Crystal record: MoAl2Ir (P3m1)

MoAl2Ir was derived from MoRu2Ir (P3m1; itself made from Ru by substitution) by replacing Ru by Al.

How was it computed?
The geometry is from PBE (VASP, 500 eV cutoff) under symmetry constraints. Values from the machine-learned potential SevenNet-0 follow a separate relaxation.

Computing times, on virtual CPUs of a shared server
Method | k-points | One run
PBE (VASP) | 17×17×5 | 69 s on 1 CPU
r2SCAN (VASP) | 17×17×5 | 5 min on 1 CPU
SevenNet-0 | n/a | under 1 s on 1 CPU
One run is the wall time to compute the 4-atom cell from scratch, at fixed geometry with those k-points, plus any analysis of its bands, orbitals and charges, which differs between methods.

The plasma energy is the unscreened one, from the bands' slopes on the Fermi surface, which was sampled on a fine grid of its own, and not on the k-mesh. It is not the plasmon's energy, which is shifted by transitions between bands. Among metals that have been measured, Drude fits to optical data mostly come within 10% of such values for simple and noble metals. They are up to about 40% lower for transition metals and their compounds, and lower still for strongly correlated ones. The mean over directions is a root mean square. Spin-orbit coupling can matter with Ir: in tests on metals with 5d elements, it lowered the plasma energy by 5% typically and 17% at most. The product ρλ of resistivity and mean free path follows from the Fermi surface alone, which was sampled on a fine grid of its own, and not on the k-mesh. It assumes one mean free path λ for all electrons, and gives neither ρ nor λ by itself. The smaller it is, the less resistivity a thin film's or wire's surfaces add. As a guide to real films it is rough: among metals that have been measured, fits to resistivity against thickness match it for some, and are larger for most, at times tenfold. The mean over directions is a harmonic one. Spin-orbit coupling can matter with Ir: in tests on W and Pt, it raised ρλ by 10 to 25%.

What does the calculation predict?
Property | PBE | SevenNet-0
Formation energy (eV/atom) | −0.192 | −0.438
Volume per atom (Å³) | 15.28 | 15.22
Drude plasma energy (mean over directions), in eV | 4.22 | n/a
Resistivity times mean free path, ρλ (mean over directions), in 10⁻¹⁶ Ω m² | 10.54 | n/a

It has no band gap in PBE, and the states at the Fermi level are mainly Mo d and Ir d.

What is known of its stability?
At 0 K, SevenNet-0 finds it unstable, with imaginary vibration in a supercell of 64 atoms (down to 49i cm⁻¹).

Where are the atoms?
The crystal is trigonal (P3m1). Its primitive cell in extended XYZ format, in Å:
4
Lattice="2.8393 0 0 -1.4197 2.4589 0 0 0 8.7545" pbc="T T T"
Mo 0 1.639 1.149
Al 0 1.639 5.351
Al 1.42 0.82 7.691
Ir 1.42 0.82 3.317